Relaxed structures: ScTiPbN

The Sc and Ti atoms of ScTiPbN were arranged in different patterns on the sites that they share. All patterns used one cell of 16 atoms with 8 of these sites, and the atoms and the lattice relaxed.

ScTiPbN (P-3m1), P-3m1 order with 0% unlike pairs, relaxed in r2SCAN:
{"group": "P-3m1", "cell": {"a": 3.271, "c": 14.066}, "sites": [["N", "1a", 0, 0, 0], ["N", "1b", 0, 0, 0.5], ["Pb", "2d", "1/3", "2/3", 0.2609], ["Sc", "2d", "1/3", "2/3", 0.9164], ["Ti", "2d", "1/3", "2/3", 0.5698]]}

ScTiPbN (P-3m1), P-3m1 order with 0% unlike pairs, relaxed in PBEsol:
{"group": "P-3m1", "cell": {"a": 3.239, "c": 14.003}, "sites": [["N", "1a", 0, 0, 0], ["N", "1b", 0, 0, 0.5], ["Pb", "2d", "1/3", "2/3", 0.261], ["Sc", "2d", "1/3", "2/3", 0.9166], ["Ti", "2d", "1/3", "2/3", 0.57]]}

ScTiPbN (P-3m1), P-3m1 order with 0% unlike pairs, relaxed in r2SCAN+SOC:
{"group": "P-3m1", "cell": {"a": 3.272, "c": 14.002}, "sites": [["N", "1a", 0, 0, 0], ["N", "1b", 0, 0, 0.5], ["Pb", "2d", "1/3", "2/3", 0.739], ["Sc", "2d", "1/3", "2/3", 0.0839], ["Ti", "2d", "1/3", "2/3", 0.43]]}

ScTiPbN (P63mc), relaxed in r2SCAN:
{"group": "P6_3mc", "cell": {"a": 3.252, "c": 14.137}, "sites": [["N", "2a", 0, 0, 0.0049], ["Pb", "2b", "1/3", "2/3", 0.2445], ["Sc", "2b", "1/3", "2/3", 0.9222], ["Ti", "2b", "1/3", "2/3", 0.5785]]}

ScTiPbN (P63mc), relaxed in PBEsol:
{"group": "P6_3mc", "cell": {"a": 3.221, "c": 14.079}, "sites": [["N", "2a", 0, 0, 0.005], ["Pb", "2b", "1/3", "2/3", 0.2445], ["Sc", "2b", "1/3", "2/3", 0.9221], ["Ti", "2b", "1/3", "2/3", 0.5783]]}

ScTiPbN (P63mc), relaxed in r2SCAN+SOC:
{"group": "P6_3mc", "cell": {"a": 3.252, "c": 14.078}, "sites": [["N", "2a", 0, 0, 0.4951], ["Pb", "2b", "1/3", "2/3", 0.7555], ["Sc", "2b", "1/3", "2/3", 0.0782], ["Ti", "2b", "1/3", "2/3", 0.4212]]}

ScTiPbN (P-6m2), relaxed in PBEsol:
{"group": "P-6m2", "cell": {"a": 3.221, "c": 28.177}, "sites": [["N", "2g", 0, 0, 0.1303], ["N", "2g", 0, 0, 0.3803], ["Pb", "1e", "2/3", "1/3", 0], ["Pb", "1f", "2/3", "1/3", 0.5], ["Pb", "2h", "1/3", "2/3", 0.2501], ["Sc", "2h", "1/3", "2/3", 0.089], ["Sc", "2i", "2/3", "1/3", 0.3389], ["Ti", "2h", "1/3", "2/3", 0.4168], ["Ti", "2i", "2/3", "1/3", 0.1671]]}

ScTiPbN (P-6m2), relaxed in r2SCAN+SOC:
{"group": "P-6m2", "cell": {"a": 3.252, "c": 28.171}, "sites": [["N", "2g", 0, 0, 0.1301], ["N", "2g", 0, 0, 0.3801], ["Pb", "1e", "2/3", "1/3", 0], ["Pb", "1f", "2/3", "1/3", 0.5], ["Pb", "2h", "1/3", "2/3", 0.2499], ["Sc", "2h", "1/3", "2/3", 0.0887], ["Sc", "2i", "2/3", "1/3", 0.3387], ["Ti", "2h", "1/3", "2/3", 0.4168], ["Ti", "2i", "2/3", "1/3", 0.1672]]}

ScTiPbN (P-3m1), P-3m1 order with 17% unlike pairs, relaxed in r2SCAN:
{"group": "P-3m1", "cell": {"a": 3.263, "c": 28.188}, "sites": [["N", "1a", 0, 0, 0], ["N", "1b", 0, 0, 0.5], ["N", "2c", 0, 0, 0.2497], ["Pb", "2d", "1/3", "2/3", 0.1192], ["Pb", "2d", "1/3", "2/3", 0.6303], ["Sc", "2d", "1/3", "2/3", 0.4582], ["Sc", "2d", "1/3", "2/3", 0.7918], ["Ti", "2d", "1/3", "2/3", 0.2863], ["Ti", "2d", "1/3", "2/3", 0.9652]]}

ScTiPbN (P-3m1), P-3m1 order with 17% unlike pairs, relaxed in PBEsol:
{"group": "P-3m1", "cell": {"a": 3.232, "c": 28.067}, "sites": [["N", "1a", 0, 0, 0], ["N", "1b", 0, 0, 0.5], ["N", "2c", 0, 0, 0.2497], ["Pb", "2d", "1/3", "2/3", 0.1191], ["Pb", "2d", "1/3", "2/3", 0.6303], ["Sc", "2d", "1/3", "2/3", 0.4583], ["Sc", "2d", "1/3", "2/3", 0.7919], ["Ti", "2d", "1/3", "2/3", 0.2861], ["Ti", "2d", "1/3", "2/3", 0.9651]]}

ScTiPbN (P-3m1), P-3m1 order with 17% unlike pairs, relaxed in r2SCAN+SOC:
{"group": "P-3m1", "cell": {"a": 3.263, "c": 28.066}, "sites": [["N", "1a", 0, 0, 0], ["N", "1b", 0, 0, 0.5], ["N", "2c", 0, 0, 0.2497], ["Pb", "2d", "1/3", "2/3", 0.1192], ["Pb", "2d", "1/3", "2/3", 0.6303], ["Sc", "2d", "1/3", "2/3", 0.4581], ["Sc", "2d", "1/3", "2/3", 0.7919], ["Ti", "2d", "1/3", "2/3", 0.2865], ["Ti", "2d", "1/3", "2/3", 0.965]]}
